Crystal record: Ba4Se3Te (I4/mmm)

The starting structure is a calculated one from the Alexandria database (agm006013560).

How was it computed?
VASP relaxed the cell in HSE06, with PBE PAW potentials (Se, Te_GW, Ba_sv_GW), a 520 eV cutoff, Gaussian smearing of 0.02 eV, 25% exact exchange screened at 0.2 1/Å, and energies, forces and stresses corrected to twice the k-points along each axis by r2SCAN's change. A copy was also relaxed with r2SCAN (VASP).

Computing times, on virtual CPUs of a shared Intel Xeon server
Method | k-points | One run
HSE06 (VASP) | 2×2×2 | not given
r2SCAN (VASP) | 6×6×6 | not given
GLLB-SC (GPAW) | 6×6×6 | 8.4 min on 2 CPUs
TASK (GPAW) | 6×6×6 | 7.6 min on 4 CPUs
DD-r2SCANH (VASP) | 3×3×3 | not given
One run is the wall time to compute the 8-atom cell from scratch, at fixed geometry with those k-points, plus any analysis of its bands, orbitals and charges, which differs between methods. One run of DD-r2SCANH (VASP) leaves out the run for its permittivity. Semilocal runs correct the energies, forces and stresses of HSE06 (VASP) for a coarse k-mesh, and a single run's time leaves them out.

Spin-orbit coupling is left out of the properties listed below, though the crystal holds Te. The HSE06 k-mesh is coarse, which can put its gap about 0.1 eV off.

Where are the atoms?
The crystal is tetragonal (I4/mmm). Its primitive cell in JSON:
{"lattice_angstrom": [[-3.3743, 3.3743, 6.727], [3.3743, -3.3743, 6.727], [3.3743, 3.3743, -6.727]], "species": ["Se", "Se", "Se", "Te", "Ba", "Ba", "Ba", "Ba"], "fractional": [[0.5, 0.5, 0.0], [0.75, 0.25, 0.5], [0.25, 0.75, 0.5], [0.0, 0.0, 0.0], [0.5, 0.0, 0.5], [0.0, 0.5, 0.5], [0.2584, 0.2584, 0.0], [0.7416, 0.7416, 0.0]]}

What does the calculation predict?
Band gap (eV): HSE06 gives 2.65, r2SCAN gives 2.24
Formation energy (eV/atom): HSE06 gives −2.217, r2SCAN gives −2.300
Volume per atom (Å³): HSE06 gives 38.30, r2SCAN gives 38.59
Bulk modulus (GPa): HSE06 gives 36, r2SCAN gives 36

In HSE06 the gap is direct; the valence edge is mainly Se p and Te p; the conduction edge is mainly Ba d. GLLB-SC in the program GPAW disagrees on the band gap, giving 3.72 eV.

What is known of its stability?
At 0 K, PBEsol in the program GPAW finds no imaginary vibration at the zone centre.